Computed properties of Sr2Zn3Ge5 (P-4m2)

Sr2Zn3Ge5 was built from Sr2Zn3Al5 (P-4m2) by replacing Al by Ge.

How was it computed?
Structure relaxed by r2SCAN in the program VASP. Relaxed separately: PBEsol (VASP), the machine-learned potential PET-MAD-S 1.6 and BEEF-vdW (VASP).

Computing times, on virtual CPUs of a shared Intel Xeon server
Method | k-points | One run
r2SCAN (VASP) | 8×8×3 | 3 min on 6 CPUs
PBEsol (VASP) | 8×8×3 | 5.4 min on 1 CPU
BEEF-vdW (VASP) | 8×8×3 | 4 min on 2 CPUs
PET-MAD-S 1.6 | n/a | under 1 s on 1 CPU
One run is the wall time to compute the 10-atom cell from scratch, at fixed geometry with those k-points, plus any analysis of its bands, orbitals and charges, which differs between methods.

In a related crystal, the density of states at E_F still moved on a denser k-mesh. BEEF-vdW is a GGA with nonlocal correlation for dispersion forces, fitted with surface chemistry in mind. The density of states is a broadened average over interpolated bands, and can be 20% or more from the value at the Fermi level itself.

Where are the atoms?
data_Sr2Zn3Ge5
_symmetry_space_group_name_H-M 'P-4m2'
_symmetry_Int_Tables_number 115
_cell_length_a 4.604
_cell_length_b 4.604
_cell_length_c 10.032
_cell_angle_alpha 90
_cell_angle_beta 90
_cell_angle_gamma 90
loop_
_atom_site_label
_atom_site_fract_x
_atom_site_fract_y
_atom_site_fract_z
Ge1 0.5 0.5 0
Ge2 0.5 0.5 0.5
Ge3 0 0 0.5
Ge4 0.5 0 0.3772
Zn1 0 0 0
Zn2 0.5 0 0.1248
Sr1 0 0.5 0.2446

What does the calculation predict?
Method | Formation energy (eV/atom) | Volume per atom (Å³) | Density of states at E_F (states/eV per atom)
r2SCAN | −0.264 | 21.26 | 0.31
PBEsol | −0.281 | 20.83 | 0.34
PET-MAD-S 1.6 | −0.277 | 21.10 | n/a
BEEF-vdW | −0.238 | 22.57 | 0.36

It has no band gap in r2SCAN.

What is known of its stability?
At 0 K, PET-MAD-S 1.6 finds it unstable, with imaginary vibration at the zone centre (down to 41i cm⁻¹).